Relaxed structures: Ba2ZrSnO6

In Ba2ZrSnO6, every Ba atom was replaced by Mg, Ca, Ge or Sr. Each began in the structure of Ba2ZrSnO6, and the atoms and the lattice relaxed within its symmetry.

Ba2ZrSnO6 (Fm-3m), relaxed in PBE (SIESTA):
{"group": "Fm-3m", "cell": {"a": 8.438}, "sites": [["Ba", "8c", 0.25, 0.25, 0.25], ["O", "24e", 0, 0, 0.2494], ["Sn", "4b", 0, 0, 0.5], ["Zr", "4a", 0, 0, 0]]}

Mg2ZrSnO6 (Fm-3m), unstable to distortion according to a learned potential, relaxed in PBE (SIESTA):
{"group": "Fm-3m", "cell": {"a": 8.167}, "sites": [["Mg", "8c", 0.25, 0.25, 0.25], ["O", "24e", 0, 0, 0.2493], ["Sn", "4a", 0, 0, 0], ["Zr", "4b", 0, 0, 0.5]]}

Ca2ZrSnO6 (Fm-3m), unstable to distortion according to a learned potential, relaxed in PBE (SIESTA):
{"group": "Fm-3m", "cell": {"a": 8.228}, "sites": [["Ca", "8c", 0.25, 0.25, 0.25], ["O", "24e", 0, 0, 0.2497], ["Sn", "4a", 0, 0, 0], ["Zr", "4b", 0, 0, 0.5]]}

Ge2ZrSnO6 (Fm-3m), unstable to distortion according to a learned potential, relaxed in LDA (GPAW):
{"group": "Fm-3m", "cell": {"a": 7.998}, "sites": [["Ge", "8c", 0.25, 0.25, 0.25], ["O", "24e", 0, 0, 0.2482], ["Sn", "4a", 0, 0, 0], ["Zr", "4b", 0, 0, 0.5]]}

Ge2ZrSnO6 (Fm-3m), unstable to distortion according to a learned potential, relaxed in PBE (SIESTA):
{"group": "Fm-3m", "cell": {"a": 8.222}, "sites": [["Ge", "8c", 0.25, 0.25, 0.25], ["O", "24e", 0, 0, 0.2506], ["Sn", "4b", 0, 0, 0.5], ["Zr", "4a", 0, 0, 0]]}

Sr2ZrSnO6 (Fm-3m), unstable to distortion according to a learned potential, relaxed in PBE (SIESTA):
{"group": "Fm-3m", "cell": {"a": 8.311}, "sites": [["O", "24e", 0, 0, 0.2501], ["Sn", "4a", 0, 0, 0], ["Sr", "8c", 0.25, 0.25, 0.25], ["Zr", "4b", 0, 0, 0.5]]}

Sr2ZrSnO6 (Fm-3m), held on the lattice of Ba2ZrSnO6, relaxed in PBEsol (VASP):
{"group": "Fm-3m", "cell": {"a": 8.301}, "sites": [["O", "24e", 0, 0, 0.2509], ["Sn", "4b", 0, 0, 0.5], ["Sr", "8c", 0.25, 0.25, 0.25], ["Zr", "4a", 0, 0, 0]]}

Sr2ZrSnO6 (Fm-3m), held on the lattice of Ba2ZrSnO6, relaxed in PBE (SIESTA):
{"group": "Fm-3m", "cell": {"a": 8.438}, "sites": [["O", "24e", 0, 0, 0.2496], ["Sn", "4b", 0, 0, 0.5], ["Sr", "8c", 0.25, 0.25, 0.25], ["Zr", "4a", 0, 0, 0]]}
